Relaxed structures: Li2MgAg4Cd

In Li2MgAg4Cd, one Cd atom in 4 was replaced by Al or In. All runs used one cell of 32 atoms, in which the atoms and the lattice relaxed.

Li2MgAg4Cd (R-3m), relaxed in PBE:
{"group": "R-3m", "cell": {"a": 4.642, "c": 22.746}, "sites": [["Ag", "6c", 0, 0, 0.1268], ["Ag", "6c", 0, 0, 0.377], ["Cd", "3a", 0, 0, 0], ["Li", "6c", 0, 0, 0.2514], ["Mg", "3b", 0, 0, 0.5]]}

Al substituting for Cd in Li2MgAg4Cd (R-3m), 1 in 4, relaxed in PBE:
{"group": "R-3m", "cell": {"a": 9.244, "c": 22.608}, "sites": [["Ag", "6c", 0, 0, 0.122], ["Ag", "6c", 0, 0, 0.377], ["Ag", "18h", 0.0007, 0.5003, 0.8733], ["Ag", "18h", 0.0145, 0.5072, 0.6253], ["Al", "3a", 0, 0, 0], ["Cd", "9e", 0, 0.5, 0], ["Li", "6c", 0, 0, 0.2515], ["Li", "18h", 0.0014, 0.5007, 0.2509], ["Mg", "3b", 0, 0, 0.5], ["Mg", "9d", 0, 0.5, 0.5]]}

In substituting for Cd in Li2MgAg4Cd (R-3m), 1 in 4, relaxed in PBE:
{"group": "R-3m", "cell": {"a": 9.295, "c": 22.741}, "sites": [["Ag", "6c", 0, 0, 0.1271], ["Ag", "6c", 0, 0, 0.3769], ["Ag", "18h", 0.0004, 0.5002, 0.8734], ["Ag", "18h", 0.0008, 0.5004, 0.377], ["Cd", "9e", 0, 0.5, 0], ["In", "3a", 0, 0, 0], ["Li", "6c", 0, 0, 0.2513], ["Li", "18h", 0.0005, 0.5002, 0.7486], ["Mg", "3b", 0, 0, 0.5], ["Mg", "9d", 0, 0.5, 0.5]]}
